SrCu2AsF8 (P-1)

SrCu2AsF8 was built from SrAg2BiF8 (P-1) by replacing Ag by Cu, then replacing Bi by As.

Method
VASP relaxed the cell in r2SCAN, with PBE PAW potentials (F, Cu, As, Sr_sv), a 520 eV cutoff, Gaussian smearing of 0.1 eV. A copy was also relaxed with PBEsol (GPAW).

Computing times, on virtual CPUs of a shared Intel Xeon server
Method | k-points | One run
r2SCAN (VASP) | 8×6×4 | not given
PBEsol (GPAW) | 8×6×4 | 3.8 min on 8 CPUs
TM (VASP) | 8×6×4 | not given
HSE06 (VASP) | 5×4×2 | not given
PBEsol+DMFT (w2dynamics) | 8×8×6 | not given
One run is the wall time to compute the 12-atom cell from scratch, at fixed geometry with those k-points, plus any analysis of its bands, orbitals and charges, which differs between methods. DMFT's k-points and times are for primitive cells, which can have fewer atoms, and one run covers its bands and all the iterations of its loop.

A machine-learned potential finds that this structure, once disturbed, distorts and gains at least 49 meV per atom. r2SCAN often misses the gap of magnetic compounds like this one. The density of states is a broadened average over interpolated bands, and can be 20% or more from the value at the Fermi level itself. The spins were started parallel, and another order may lie lower. A review of the runs doubts the density of states, as the average over energy may be far from the value at the Fermi level itself, and can even change the other way.

Properties
Property | Method and value
Formation energy (eV/atom) | r2SCAN gives −2.352, PBEsol gives −2.117
Spin moment per atom (μB) | r2SCAN gives 0.08, PBEsol gives 0.08
Volume per atom (Å³) | r2SCAN gives 13.68, PBEsol gives 13.84
Density of states within 0.4 eV of E_F (states/eV per atom) | r2SCAN gives 0.22, PBEsol gives 0.22

It has no band gap in r2SCAN, and the states at the Fermi level are mainly Cu d. The machine-learned potential SevenNet-l3i5 has no result, as it relaxes the crystal to another structure. Dynamical mean-field theory (PBEsol+DMFT in w2dynamics; U = 9.4 eV and J = 0.98 eV on Cu d; a static U of 2 eV on As p and 12 eV on F p) describes the paramagnet at 600 K. Such results depend on U and J, and some true Mott insulators stay metals. The paramagnet is a metal whose carriers scatter off the localised d electrons of Cu, so no mass enhancement is given. It has unscreened d moments of up to 1.0 μB.

Structure
Triclinic, P-1 (No. 2), with a = 4.300 Å, b = 5.151 Å, c = 7.477 Å, α = 97.1°, β = 90.3°, γ = 92.6°
F 2i (0.142, 0.242, 0.736), 2i (0.127, 0.238, 0.308), 2i (0.638, 0.249, 0.527), 2i (0.549, 0.263, 0.051)
Sr 1a (0, 0, 0)
Cu 2i (0.485, 0.500, 0.267)
As 1b (0, 0, 1/2)